Relaxed structures: YPd2Ge2

A uniaxial stress strained YPd2Ge2 along [100]. Positive strain is tensile. The atoms and the rest of the lattice relaxed, so that the only stress is the imposed one.

YPd2Ge2 (I4/mmm), relaxed in GAM (VASP):
{"group": "I4/mmm", "cell": {"a": 4.232, "c": 10.466}, "sites": [["Ge", "4e", 0, 0, 0.384], ["Pd", "4d", 0, 0.5, 0.25], ["Y", "2a", 0, 0, 0]]}

YPd2Ge2 (I4/mmm), relaxed in HSE06 (our DFT code):
{"group": "I4/mmm", "cell": {"a": 4.254, "c": 10.051}, "sites": [["Ge", "4e", 0, 0, 0.3794], ["Pd", "4d", 0, 0.5, 0.25], ["Y", "2a", 0, 0, 0]]}

YPd2Ge2 (I4/mmm), relaxed in vdW-DF-C09 (SIESTA):
{"group": "I4/mmm", "cell": {"a": 4.219, "c": 10.147}, "sites": [["Ge", "4e", 0, 0, 0.3808], ["Pd", "4d", 0, 0.5, 0.25], ["Y", "2a", 0, 0, 0]]}

YPd2Ge2 (I4/mmm), -0.5% uniaxial strain along [100], relaxed in r2SCAN (our DFT code):
{"group": "Immm", "cell": {"a": 4.221, "b": 4.242, "c": 10.148}, "sites": [["Ge", "4i", 0, 0, 0.3806], ["Pd", "4j", 0, 0.5, 0.2506], ["Y", "2a", 0, 0, 0]]}

YPd2Ge2 (I4/mmm), -0.5% uniaxial strain along [100], relaxed in PBEsol (our DFT code):
{"group": "Immm", "cell": {"a": 4.178, "b": 4.198, "c": 10.137}, "sites": [["Ge", "4i", 0, 0, 0.3811], ["Pd", "4j", 0, 0.5, 0.2506], ["Y", "2a", 0, 0, 0]]}

YPd2Ge2 (I4/mmm), -0.5% uniaxial strain along [100], relaxed in HSE06 (our DFT code):
{"group": "Immm", "cell": {"a": 4.234, "b": 4.256, "c": 10.074}, "sites": [["Ge", "4i", 0, 0, 0.3796], ["Pd", "4j", 0, 0.5, 0.2508], ["Y", "2a", 0, 0, 0]]}

YPd2Ge2 (I4/mmm), +0.5% uniaxial strain along [100], relaxed in r2SCAN (our DFT code):
{"group": "Immm", "cell": {"a": 4.241, "b": 4.263, "c": 10.089}, "sites": [["Ge", "4i", 0, 0, 0.3798], ["Pd", "4j", 0, 0.5, 0.2506], ["Y", "2a", 0, 0, 0]]}

YPd2Ge2 (I4/mmm), +0.5% uniaxial strain along [100], relaxed in PBEsol (our DFT code):
{"group": "Immm", "cell": {"a": 4.2, "b": 4.22, "c": 10.07}, "sites": [["Ge", "4i", 0, 0, 0.3802], ["Pd", "4j", 0, 0.5, 0.2506], ["Y", "2a", 0, 0, 0]]}

YPd2Ge2 (I4/mmm), +0.5% uniaxial strain along [100], relaxed in HSE06 (our DFT code):
{"group": "Immm", "cell": {"a": 4.25, "b": 4.276, "c": 10.029}, "sites": [["Ge", "4i", 0, 0, 0.3791], ["Pd", "4j", 0, 0.5, 0.2509], ["Y", "2a", 0, 0, 0]]}

YPd2Ge2 (I4/mmm), +1% uniaxial strain along [100], relaxed in r2SCAN (our DFT code):
{"group": "Immm", "cell": {"a": 4.24, "b": 4.285, "c": 10.064}, "sites": [["Ge", "4i", 0, 0, 0.3795], ["Pd", "4j", 0, 0.5, 0.2512], ["Y", "2a", 0, 0, 0]]}

YPd2Ge2 (I4/mmm), +1% uniaxial strain along [100], relaxed in PBEsol (our DFT code):
{"group": "Immm", "cell": {"a": 4.202, "b": 4.241, "c": 10.037}, "sites": [["Ge", "4i", 0, 0, 0.3797], ["Pd", "4j", 0, 0.5, 0.2511], ["Y", "2a", 0, 0, 0]]}

YPd2Ge2 (I4/mmm), +1% uniaxial strain along [100], relaxed in GAM (VASP):
{"group": "Immm", "cell": {"a": 4.226, "b": 4.275, "c": 10.416}, "sites": [["Ge", "4i", 0, 0, 0.3835], ["Pd", "4j", 0, 0.5, 0.2511], ["Y", "2a", 0, 0, 0]]}

YPd2Ge2 (I4/mmm), +1% uniaxial strain along [100], relaxed in HSE06 (our DFT code):
{"group": "Immm", "cell": {"a": 4.247, "b": 4.297, "c": 10.008}, "sites": [["Ge", "4i", 0, 0, 0.3788], ["Pd", "4j", 0, 0.5, 0.2517], ["Y", "2a", 0, 0, 0]]}

YPd2Ge2 (I4/mmm), +1% uniaxial strain along [100], relaxed in vdW-DF-C09 (SIESTA):
{"group": "Immm", "cell": {"a": 4.219, "b": 4.262, "c": 10.085}, "sites": [["Ge", "4i", 0, 0, 0.38], ["Pd", "4j", 0, 0.5, 0.2514], ["Y", "2a", 0, 0, 0]]}

YPd2Ge2 (I4/mmm), +1% uniaxial strain along [100], other dimensions held, relaxed in r2SCAN (our DFT code):
{"group": "Immm", "cell": {"a": 4.242, "b": 4.285, "c": 10.118}, "sites": [["Ge", "4i", 0, 0, 0.3796], ["Pd", "4j", 0, 0.5, 0.2512], ["Y", "2a", 0, 0, 0]]}

YPd2Ge2 (I4/mmm), +1% uniaxial strain along [100], other dimensions held, relaxed in PBEsol (our DFT code):
{"group": "Immm", "cell": {"a": 4.199, "b": 4.241, "c": 10.104}, "sites": [["Ge", "4i", 0, 0, 0.38], ["Pd", "4j", 0, 0.5, 0.2512], ["Y", "2a", 0, 0, 0]]}

YPd2Ge2 (I4/mmm), +1% uniaxial strain along [100], other dimensions held, relaxed in HSE06 (our DFT code):
{"group": "Immm", "cell": {"a": 4.255, "b": 4.297, "c": 10.048}, "sites": [["Ge", "4i", 0, 0, 0.3789], ["Pd", "4j", 0, 0.5, 0.2514], ["Y", "2a", 0, 0, 0]]}
